Relaxed structures: In3GaAl2N6

In In3GaAl2N6, a fraction x of the Al atoms was replaced by Sc. Every composition used one cell of 12 atoms with 2 of these sites, and the atoms and the lattice relaxed.

In3GaScAlN6 (Cm), relaxed in PBEsol (VASP):
{"group": "Cm", "cell": {"a": 17.76, "b": 3.385, "c": 5.461, "beta": 90.21}, "sites": [["Al", "2a", 0.3914, 0.5, 0.9977], ["Ga", "2a", 0.0506, 0.5, 0.9991], ["In", "2a", 0.1087, 0, 0.4991], ["In", "2a", 0.2814, 0.5, 0.4977], ["In", "2a", 0.4441, 0, 0.4969], ["N", "2a", 0.0542, 0.5, 0.6454], ["N", "2a", 0.1044, 0, 0.1022], ["N", "2a", 0.2219, 0, 0.6277], ["N", "2a", 0.2877, 0.5, 0.1006], ["N", "2a", 0.3905, 0.5, 0.6526], ["N", "2a", 0.4416, 0, 0.0972], ["Sc", "2a", 0.2234, 0, 0.0039]]}
